Relaxed structures: Hf5MnSb2

Films of Hf5MnSb2 with (101) faces were cut to different thicknesses. Each has the bulk's composition, and bare surfaces. Indices refer to the conventional cell of the ordered crystal (I4/mcm). The in-plane lattice was held at the bulk's, and all atoms relaxed.

Hf5MnSb2 (I4/mcm), spin-polarized, relaxed in PBEsol:
{"group": "I4/mcm", "cell": {"a": 10.827, "c": 5.481}, "sites": [["Hf", "4b", 0, 0.5, 0.25], ["Hf", "16k", 0.0709, 0.2012, 0], ["Mn", "4a", 0, 0, 0.25], ["Sb", "8h", 0.164, 0.336, 0.5]]}

The (101) surface of Hf5MnSb2 (I4/mcm), 4.9 Å film, spin-polarized, relaxed in PBEsol:
16
Lattice="8.1318 0 0 -0.9236 8.0792 0 0 0 17.1968" pbc="T T F"
Sb 3.583 1.555 6.784
Sb 0.669 4.373 6.913
Hf 6.338 2.533 7.184
Hf 6.308 5.767 7.477
Hf 3.578 4.493 7.565
Hf 0.966 7.302 7.594
Mn 7.54 0.071 7.938
Hf 4.087 7.627 8.501
Hf 1.274 2.1 8.695
Mn 6.876 1.577 9.259
Hf 4.395 2.425 9.603
Hf 1.783 5.234 9.632
Hf 7.184 3.96 9.72
Hf 7.155 7.194 10.013
Sb 4.692 5.354 10.284
Sb 2.701 0.093 10.412

The (101) surface of Hf5MnSb2 (I4/mcm), 7.3 Å film, spin-polarized, relaxed in PBEsol:
24
Lattice="8.1318 0 0 -0.9236 8.0792 0 0 0 19.6418" pbc="T T F"
Hf 6.115 6.214 6.786
Sb 3.488 1.868 6.919
Hf 3.311 4.757 7.173
Hf 0.963 7.481 7.423
Hf 6.218 2.673 7.703
Sb 0.305 4.631 7.652
Mn 7.535 0.322 7.925
Hf 4.051 7.7 8.248
Hf 1.075 2.095 8.851
Sb 5.041 5.055 9.359
Hf 7.244 6.835 9.679
Mn 6.721 1.207 9.821
Hf 2.203 5.258 9.821
Hf 4.121 2.366 9.963
Sb 1.679 8.054 10.282
Hf 7.32 3.778 10.791
Hf 4.419 7.371 11.393
Mn 5.749 1.915 11.716
Hf 0.103 0.874 11.938
Sb 1.796 3.301 11.99
Hf 4.552 4.279 12.218
Hf 1.58 6.302 12.468
Sb 6.821 6.15 12.723
Hf 3.632 1.174 12.856

The (101) surface of Hf5MnSb2 (I4/mcm), 9.8 Å film, spin-polarized, relaxed in PBEsol:
32
Lattice="8.1318 0 0 -0.9236 8.0792 0 0 0 22.0868" pbc="T T F"
Hf 6.112 6.131 6.766
Sb 3.476 1.843 7.017
Hf 3.381 4.741 7.176
Hf 0.998 7.427 7.44
Hf 6.254 2.583 7.646
Sb 0.306 4.553 7.622
Mn 7.6 0.242 7.73
Hf 4.143 7.729 8.263
Hf 1.023 2.002 8.872
Sb 5.014 5.114 9.431
Hf 2.167 5.33 9.689
Hf 7.219 6.95 9.693
Mn 6.702 1.234 9.851
Hf 4.304 2.344 10.024
Sb 2.611 0.007 10.405
Hf 7.234 3.714 10.668
Hf 4.412 7.661 11.418
Sb 1.827 3.29 11.682
Hf 0.133 0.952 12.063
Mn 5.867 2.062 12.235
Hf 4.427 4.425 12.394
Hf 1.347 6.046 12.398
Sb 6.632 6.261 12.656
Hf 3.415 1.294 13.214
Hf 7.502 3.646 13.823
Hf 6.315 0.713 14.441
Mn 4.969 3.054 14.357
Sb 3.208 6.822 14.465
Hf 2.516 3.949 14.646
Hf 0.133 6.634 14.911
Sb 0.961 1.453 15.07
Hf 5.534 5.244 15.321

The (101) surface of Hf5MnSb2 (I4/mcm), 12.2 Å film, spin-polarized, relaxed in PBEsol:
40
Lattice="8.1318 0 0 -0.9236 8.0792 0 0 0 24.5318" pbc="T T F"
Hf 6.126 6.114 6.782
Sb 3.489 1.829 7.007
Hf 3.419 4.717 7.202
Hf 0.993 7.419 7.422
Hf 6.273 2.545 7.634
Sb 0.317 4.533 7.583
Mn 7.609 0.233 7.722
Hf 4.162 7.723 8.256
Hf 1.031 2.005 8.862
Sb 5.01 5.153 9.508
Hf 2.158 5.318 9.658
Hf 7.23 6.964 9.712
Mn 6.734 1.254 9.889
Hf 4.326 2.352 10.019
Sb 2.647 0.014 10.345
Hf 7.243 3.716 10.679
Hf 4.442 7.651 11.41
Sb 1.815 3.309 11.697
Hf 0.123 0.944 12.059
Mn 5.854 2.095 12.266
Hf 1.255 6.055 12.266
Hf 4.438 4.35 12.473
Sb 6.595 6.299 12.835
Hf 3.403 1.323 13.122
Hf 7.307 3.659 13.853
Sb 3.227 6.752 14.187
Hf 6.283 0.606 14.513
Mn 4.918 2.874 14.643
Hf 2.404 4.015 14.82
Hf 0.42 6.868 14.874
Sb 0.856 1.604 15.024
Hf 5.389 5.372 15.67
Hf 3.506 1.053 16.276
Mn 3.804 3.627 16.81
Hf 6.254 2.562 16.898
Sb -0.15 4.95 16.949
Hf 2.64 5.949 17.109
Hf -0.32 8.053 17.329
Sb 4.935 7.794 17.525
Hf 1.684 2.822 17.75
